Orthorhombic ZrMoPt4 from first principles

ZrMoPt4 was modelled from NbMoPt4 (Pmmm) by replacing Nb by Zr.

Structure relaxed by r2SCAN in a DFT program. Relaxed separately: the hybrid HISS, PBEsol and the machine-learned potential PET-MAD-S 1.6.

Computing times, on virtual CPUs of a shared AMD EPYC server
Method | k-points | One run
r2SCAN | 14×10×5 | 89 s on 1 CPU
PBEsol | 14×10×5 | 56 s on 1 CPU
HISS | 11×8×4 | 71 s on 4 CPUs
PET-MAD-S 1.6 | n/a | under 1 s on 1 CPU
One run is the wall time to compute the 6-atom cell from scratch, at fixed geometry with those k-points, plus any analysis of its bands, orbitals and charges, which differs between methods.

HISS tends to make a metal's bands too wide and its moments too large, so a GGA is often nearer to measurement. HISS is a doubly range-separated hybrid on PBE, with exact exchange only at middle range. The density of states is a broadened average over interpolated bands, and can be 20% or more from the value at the Fermi level itself.

Formation energy (eV/atom): r2SCAN gives −0.687, PBEsol gives −0.664, PET-MAD-S 1.6 gives −0.688
Volume per atom (Å³): r2SCAN gives 16.02, HISS gives 15.73, PBEsol gives 15.71, PET-MAD-S 1.6 gives 16.09
Bulk modulus (GPa): PBEsol gives 258, PET-MAD-S 1.6 gives 207
Density of states at E_F (states/eV per atom): r2SCAN gives 0.58, HISS gives 0.40, PBEsol gives 0.62
Shear modulus (GPa): PBEsol gives 111, PET-MAD-S 1.6 gives 94
Debye temperature from elasticity (K): PBEsol gives 340, PET-MAD-S 1.6 gives 314
Highest phonon at Γ (cm⁻¹): r2SCAN gives 211, PBEsol gives 214, PET-MAD-S 1.6 gives 200

It has no band gap in r2SCAN, and the states at the Fermi level are mainly Pt d and Mo d. It has none in HISS either.

At 0 K, r2SCAN finds no imaginary vibration at the zone centre, though PET-MAD-S 1.6 finds it unstable, with imaginary vibration in a supercell of 48 atoms (down to 115i cm⁻¹).

The crystal is orthorhombic (Pmmm). Its primitive cell in POSCAR format:
ZrMoPt4
1.0
2.868 0 0
0 3.913 0
0 0 8.5672
Zr Mo Pt
1 1 4
Direct
0 0 0
0.5 0.5 0.5
0 0 0.342
0 0 0.658
0.5 0.5 0.1711
0.5 0.5 0.8289